Relaxed structures: RbK5Cl6

Biaxial strain was applied to RbK5Cl6 in the (100) plane. Positive strain is tensile. Indices refer to the conventional cell of the ordered crystal (C2/m). On the cubic axes of the simpler crystal in which K and Rb aren't told apart, (100) is of the type {111}. The atoms and the rest of the lattice relaxed, so that the only stress is the imposed one.

RbK5Cl6 (C2/m), relaxed in PBEsol (VASP):
{"group": "C2/m", "cell": {"a": 7.717, "b": 13.364, "c": 7.714, "beta": 109.49}, "sites": [["Cl", "4i", 0.2442, 0, 0.2545], ["Cl", "8j", 0.2449, 0.1704, 0.7462], ["K", "2c", 0, 0, 0.5], ["K", "4g", 0, 0.1669, 0], ["K", "4h", 0, 0.3343, 0.5], ["Rb", "2b", 0, 0.5, 0]]}

RbK5Cl6 (C2/m), +0.75% biaxial strain in the (100) plane, relaxed in PBEsol (VASP):
{"group": "C2/m", "cell": {"a": 7.668, "b": 13.464, "c": 7.772, "beta": 109.77}, "sites": [["Cl", "4i", 0.2442, 0, 0.2544], ["Cl", "8j", 0.245, 0.1703, 0.7463], ["K", "2c", 0, 0, 0.5], ["K", "4g", 0, 0.1669, 0], ["K", "4h", 0, 0.3342, 0.5], ["Rb", "2b", 0, 0.5, 0]]}

RbK5Cl6 (C2/m), +1.5% biaxial strain in the (100) plane, relaxed in PBEsol (VASP):
{"group": "C2/m", "cell": {"a": 7.618, "b": 13.564, "c": 7.83, "beta": 110.06}, "sites": [["Cl", "4i", 0.2441, 0, 0.2544], ["Cl", "8j", 0.2451, 0.1703, 0.7464], ["K", "2c", 0, 0, 0.5], ["K", "4g", 0, 0.1669, 0], ["K", "4h", 0, 0.3341, 0.5], ["Rb", "2b", 0, 0.5, 0]]}

RbK5Cl6 (C2/m), +2.25% biaxial strain in the (100) plane, relaxed in PBEsol (VASP):
{"group": "C2/m", "cell": {"a": 7.567, "b": 13.665, "c": 7.888, "beta": 110.35}, "sites": [["Cl", "4i", 0.244, 0, 0.2544], ["Cl", "8j", 0.2452, 0.1702, 0.7465], ["K", "2c", 0, 0, 0.5], ["K", "4g", 0, 0.1669, 0], ["K", "4h", 0, 0.3341, 0.5], ["Rb", "2b", 0, 0.5, 0]]}

RbK5Cl6 (C2/m), +2.25% biaxial strain in the (100) plane, other dimensions held, relaxed in PBEsol (VASP):
{"group": "C2/m", "cell": {"a": 7.736, "b": 13.665, "c": 7.888, "beta": 109.89}, "sites": [["Cl", "4i", 0.2444, 0, 0.2546], ["Cl", "8j", 0.2453, 0.1702, 0.7467], ["K", "2c", 0, 0, 0.5], ["K", "4g", 0, 0.1669, 0], ["K", "4h", 0, 0.3338, 0.5], ["Rb", "2b", 0, 0.5, 0]]}
